Relaxed structures: ScGaAlN3

Films of ScGaAlN3 with (010) faces were cut to different thicknesses. Each has the bulk's composition, and bare surfaces. Indices refer to the conventional cell of the ordered crystal (Imm2). The in-plane lattice was held at the bulk's, and all atoms relaxed.

The (010) surface of ScGaAlN3 (Imm2), 4.4 Å film, relaxed in PBE (VASP):
12
Lattice="3.0266 0 0 0 9.0388 0 0 0 15.1937" pbc="T T F"
Sc 0 6.054 6.432
N 1.513 7.668 6.439
N 1.513 4.434 6.484
N 1.513 1.443 6.591
Ga 0 2.989 6.623
Al 0 0.007 6.675
Al 1.513 4.527 8.519
N 0 5.963 8.603
Ga 1.513 7.509 8.57
N 0 8.954 8.71
Sc 1.513 1.535 8.762
N 0 3.149 8.755

The (010) surface of ScGaAlN3 (Imm2), 6.6 Å film, relaxed in PBE (VASP):
18
Lattice="3.0266 0 0 0 9.0388 0 0 0 17.3873" pbc="T T F"
N 1.513 1.43 6.47
Ga 0 2.995 6.546
N 1.513 4.439 6.533
Sc 0 6.037 6.533
N 1.513 7.651 6.528
Al 0 0.01 6.642
Sc 1.513 1.569 8.694
N 0 3.13 8.694
Al 1.513 4.502 8.694
N 0 5.939 8.694
Ga 1.513 7.558 8.694
N 0 9.007 8.694
Al 0 0.01 10.745
Ga 0 2.995 10.841
N 1.513 1.43 10.917
N 1.513 4.439 10.855
Sc 0 6.037 10.854
N 1.513 7.651 10.86

The (010) surface of ScGaAlN3 (Imm2), 8.8 Å film, relaxed in PBE (VASP):
24
Lattice="3.0266 0 0 0 9.0388 0 0 0 19.581" pbc="T T F"
N 1.513 1.435 6.512
N 1.513 4.425 6.536
Sc 0 6.031 6.502
N 1.513 7.661 6.509
Ga 0 2.985 6.576
Al 0 0.016 6.653
N 0 5.942 8.636
Ga 1.513 7.562 8.649
Sc 1.513 1.546 8.74
N 0 3.13 8.739
Al 1.513 4.506 8.67
N 0 8.994 8.722
Sc 0 6.066 10.841
N 1.513 7.65 10.842
N 1.513 1.423 10.945
Ga 0 3.042 10.932
N 1.513 4.474 10.859
Al 0 9.025 10.911
Al 1.513 4.535 12.928
Ga 1.513 7.505 13.005
N 0 8.944 13.045
Sc 1.513 1.511 13.079
N 0 3.141 13.072
N 0 5.954 13.069
